Relaxed structures: ZrTi2Te6

In ZrTi2Te6, every Ti atom was replaced by Nb, Mo or Sn. Each began in the structure of ZrTi2Te6, and the atoms and the lattice relaxed within its symmetry.

ZrTi2Te6 (P-31m), relaxed in rVV10 (our DFT code):
{"group": "P-31m", "cell": {"a": 6.759, "c": 6.638}, "sites": [["Te", "6k", 0, 0.3441, 0.2623], ["Ti", "2c", "1/3", "2/3", 0], ["Zr", "1a", 0, 0, 0]]}

ZrTi2Te6 (P-31m), relaxed in optB88-vdW (VASP):
{"group": "P-31m", "cell": {"a": 6.702, "c": 6.626}, "sites": [["Te", "6k", 0, 0.3441, 0.2618], ["Ti", "2c", "1/3", "2/3", 0], ["Zr", "1a", 0, 0, 0]]}

ZrTi2Te6 (P-31m), relaxed in BEEF-vdW (VASP):
{"group": "P-31m", "cell": {"a": 6.719, "c": 6.843}, "sites": [["Te", "6k", 0, 0.3442, 0.2548], ["Ti", "2c", "1/3", "2/3", 0], ["Zr", "1a", 0, 0, 0]]}

ZrTi2Te6 (P-31m), relaxed in LDA (SIESTA):
{"group": "P-31m", "cell": {"a": 6.526, "c": 6.414}, "sites": [["Te", "6k", 0, 0.3437, 0.2705], ["Ti", "2c", "1/3", "2/3", 0], ["Zr", "1a", 0, 0, 0]]}

ZrNb2Te6 (P-31m), relaxed in optB88-vdW (VASP):
{"group": "P-31m", "cell": {"a": 6.563, "c": 6.841}, "sites": [["Nb", "2c", "1/3", "2/3", 0], ["Te", "6k", 0, 0.3391, 0.2681], ["Zr", "1a", 0, 0, 0]]}

ZrNb2Te6 (P-31m), relaxed in r2SCAN+rVV10 (our DFT code):
{"group": "P-31m", "cell": {"a": 6.537, "c": 6.825}, "sites": [["Nb", "2c", "1/3", "2/3", 0], ["Te", "6k", 0, 0.3399, 0.2654], ["Zr", "1a", 0, 0, 0]]}

ZrMo2Te6 (P-31m), unstable to distortion according to a learned potential, relaxed in optB88-vdW (VASP):
{"group": "P-31m", "cell": {"a": 6.379, "c": 7.021}, "sites": [["Mo", "2c", "1/3", "2/3", 0], ["Te", "6k", 0, 0.3426, 0.2614], ["Zr", "1a", 0, 0, 0]]}

ZrMo2Te6 (P-31m), unstable to distortion according to a learned potential, relaxed in r2SCAN+rVV10 (our DFT code):
{"group": "P-31m", "cell": {"a": 6.336, "c": 7.025}, "sites": [["Mo", "2c", "1/3", "2/3", 0], ["Te", "6k", 0, 0.343, 0.2588], ["Zr", "1a", 0, 0, 0]]}

ZrSn2Te6 (P-31m), relaxed in optB88-vdW (VASP):
{"group": "P-31m", "cell": {"a": 7.445, "c": 6.074}, "sites": [["Sn", "2c", "1/3", "2/3", 0], ["Te", "6k", 0, 0.3178, 0.2819], ["Zr", "1a", 0, 0, 0]]}

ZrSn2Te6 (P-31m), relaxed in BEEF-vdW (VASP) (doubtful: it relaxed to a cell whose proportions differ from the given one's by over 8%):
{"group": "P-31m", "cell": {"a": 7.388, "c": 6.513}, "sites": [["Sn", "2c", "1/3", "2/3", 0], ["Te", "6k", 0, 0.3202, 0.2657], ["Zr", "1a", 0, 0, 0]]}

ZrSn2Te6 (P-31m), relaxed in r2SCAN+rVV10 (our DFT code) (doubtful: it relaxed to a cell whose proportions differ from the given one's by over 8%):
{"group": "P-31m", "cell": {"a": 7.227, "c": 6.418}, "sites": [["Sn", "2c", "1/3", "2/3", 0], ["Te", "6k", 0, 0.326, 0.2669], ["Zr", "1a", 0, 0, 0]]}

ZrSn2Te6 (P-31m), relaxed in LDA (SIESTA):
{"group": "P-31m", "cell": {"a": 7.314, "c": 5.876}, "sites": [["Sn", "2c", "1/3", "2/3", 0], ["Te", "6k", 0, 0.3182, 0.2876], ["Zr", "1a", 0, 0, 0]]}

ZrNb2Te6 (P-31m), held on the lattice of ZrTi2Te6, relaxed in rVV10 (our DFT code):
{"group": "P-31m", "cell": {"a": 6.759, "c": 6.637}, "sites": [["Nb", "2c", "1/3", "2/3", 0], ["Te", "6k", 0, 0.3398, 0.2709], ["Zr", "1a", 0, 0, 0]]}

ZrNb2Te6 (P-31m), held on the lattice of ZrTi2Te6, relaxed in optB88-vdW (VASP):
{"group": "P-31m", "cell": {"a": 6.702, "c": 6.627}, "sites": [["Nb", "2c", "1/3", "2/3", 0], ["Te", "6k", 0, 0.3395, 0.2706], ["Zr", "1a", 0, 0, 0]]}

ZrNb2Te6 (P-31m), held on the lattice of ZrTi2Te6, relaxed in r2SCAN+rVV10 (our DFT code):
{"group": "P-31m", "cell": {"a": 6.692, "c": 6.618}, "sites": [["Nb", "2c", "1/3", "2/3", 0], ["Te", "6k", 0, 0.3404, 0.2673], ["Zr", "1a", 0, 0, 0]]}
